Relaxed structures: Ca3Hf3Cd2C2

Biaxial strain was applied to Ca3Hf3Cd2C2 in the (001) plane. Positive strain is tensile. The atoms and the rest of the lattice relaxed, so that the only stress is the imposed one.

Ca3Hf3Cd2C2 (P-4m2), -3% biaxial strain in the (001) plane, relaxed in r2SCAN (VASP):
{"group": "P-4m2", "cell": {"a": 4.533, "c": 9.966}, "sites": [["C", "2f", 0.5, 0.5, 0.2185], ["Ca", "1c", 0.5, 0.5, 0.5], ["Ca", "2g", 0, 0.5, 0.2559], ["Cd", "1a", 0, 0, 0], ["Cd", "1d", 0, 0, 0.5], ["Hf", "1b", 0.5, 0.5, 0], ["Hf", "2g", 0, 0.5, 0.7742]]}

Ca3Hf3Cd2C2 (P-4m2), -3% biaxial strain in the (001) plane, relaxed in PBEsol (GPAW):
{"group": "P-4m2", "cell": {"a": 4.504, "c": 9.838}, "sites": [["C", "2f", 0.5, 0.5, 0.2214], ["Ca", "1c", 0.5, 0.5, 0.5], ["Ca", "2g", 0, 0.5, 0.2557], ["Cd", "1a", 0, 0, 0], ["Cd", "1d", 0, 0, 0.5], ["Hf", "1b", 0.5, 0.5, 0], ["Hf", "2g", 0, 0.5, 0.7728]]}

Ca3Hf3Cd2C2 (P-4m2), -1.5% biaxial strain in the (001) plane, relaxed in r2SCAN (VASP):
{"group": "P-4m2", "cell": {"a": 4.603, "c": 9.831}, "sites": [["C", "2f", 0.5, 0.5, 0.2218], ["Ca", "1c", 0.5, 0.5, 0.5], ["Ca", "2g", 0, 0.5, 0.2524], ["Cd", "1a", 0, 0, 0], ["Cd", "1d", 0, 0, 0.5], ["Hf", "1b", 0.5, 0.5, 0], ["Hf", "2g", 0, 0.5, 0.773]]}

Ca3Hf3Cd2C2 (P-4m2), -1.5% biaxial strain in the (001) plane, relaxed in PBEsol (GPAW):
{"group": "P-4m2", "cell": {"a": 4.573, "c": 9.71}, "sites": [["C", "2f", 0.5, 0.5, 0.2248], ["Ca", "1c", 0.5, 0.5, 0.5], ["Ca", "2g", 0, 0.5, 0.2522], ["Cd", "1a", 0, 0, 0], ["Cd", "1d", 0, 0, 0.5], ["Hf", "1b", 0.5, 0.5, 0], ["Hf", "2g", 0, 0.5, 0.7721]]}

Ca3Hf3Cd2C2 (P-4m2), +1.5% biaxial strain in the (001) plane, relaxed in r2SCAN (VASP):
{"group": "P-4m2", "cell": {"a": 4.743, "c": 9.593}, "sites": [["C", "2f", 0.5, 0.5, 0.2267], ["Ca", "1c", 0.5, 0.5, 0.5], ["Ca", "2g", 0, 0.5, 0.2475], ["Cd", "1a", 0, 0, 0], ["Cd", "1d", 0, 0, 0.5], ["Hf", "1b", 0.5, 0.5, 0], ["Hf", "2g", 0, 0.5, 0.7713]]}

Ca3Hf3Cd2C2 (P-4m2), +1.5% biaxial strain in the (001) plane, relaxed in PBEsol (GPAW):
{"group": "P-4m2", "cell": {"a": 4.712, "c": 9.49}, "sites": [["C", "2f", 0.5, 0.5, 0.2291], ["Ca", "1c", 0.5, 0.5, 0.5], ["Ca", "2g", 0, 0.5, 0.248], ["Cd", "1a", 0, 0, 0], ["Cd", "1d", 0, 0, 0.5], ["Hf", "1b", 0.5, 0.5, 0], ["Hf", "2g", 0, 0.5, 0.7707]]}

Ca3Hf3Cd2C2 (P-4m2), +3% biaxial strain in the (001) plane, relaxed in r2SCAN (VASP):
{"group": "P-4m2", "cell": {"a": 4.813, "c": 9.494}, "sites": [["C", "2f", 0.5, 0.5, 0.2283], ["Ca", "1c", 0.5, 0.5, 0.5], ["Ca", "2g", 0, 0.5, 0.2463], ["Cd", "1a", 0, 0, 0], ["Cd", "1d", 0, 0, 0.5], ["Hf", "1b", 0.5, 0.5, 0], ["Hf", "2g", 0, 0.5, 0.7707]]}

Ca3Hf3Cd2C2 (P-4m2), +3% biaxial strain in the (001) plane, relaxed in PBEsol (GPAW):
{"group": "P-4m2", "cell": {"a": 4.782, "c": 9.392}, "sites": [["C", "2f", 0.5, 0.5, 0.2306], ["Ca", "1c", 0.5, 0.5, 0.5], ["Ca", "2g", 0, 0.5, 0.2467], ["Cd", "1a", 0, 0, 0], ["Cd", "1d", 0, 0, 0.5], ["Hf", "1b", 0.5, 0.5, 0], ["Hf", "2g", 0, 0.5, 0.7703]]}

Ca3Hf3Cd2C2 (P-4m2), +3% biaxial strain in the (001) plane, other dimensions held, relaxed in r2SCAN (VASP):
{"group": "P-4m2", "cell": {"a": 4.813, "c": 9.706}, "sites": [["C", "2f", 0.5, 0.5, 0.225], ["Ca", "1c", 0.5, 0.5, 0.5], ["Ca", "2g", 0, 0.5, 0.245], ["Cd", "1a", 0, 0, 0], ["Cd", "1d", 0, 0, 0.5], ["Hf", "1b", 0.5, 0.5, 0], ["Hf", "2g", 0, 0.5, 0.7736]]}

Ca3Hf3Cd2C2 (P-4m2), +3% biaxial strain in the (001) plane, other dimensions held, relaxed in PBEsol (GPAW):
{"group": "P-4m2", "cell": {"a": 4.782, "c": 9.595}, "sites": [["C", "2f", 0.5, 0.5, 0.2276], ["Ca", "1c", 0.5, 0.5, 0.5], ["Ca", "2g", 0, 0.5, 0.2456], ["Cd", "1a", 0, 0, 0], ["Cd", "1d", 0, 0, 0.5], ["Hf", "1b", 0.5, 0.5, 0], ["Hf", "2g", 0, 0.5, 0.773]]}
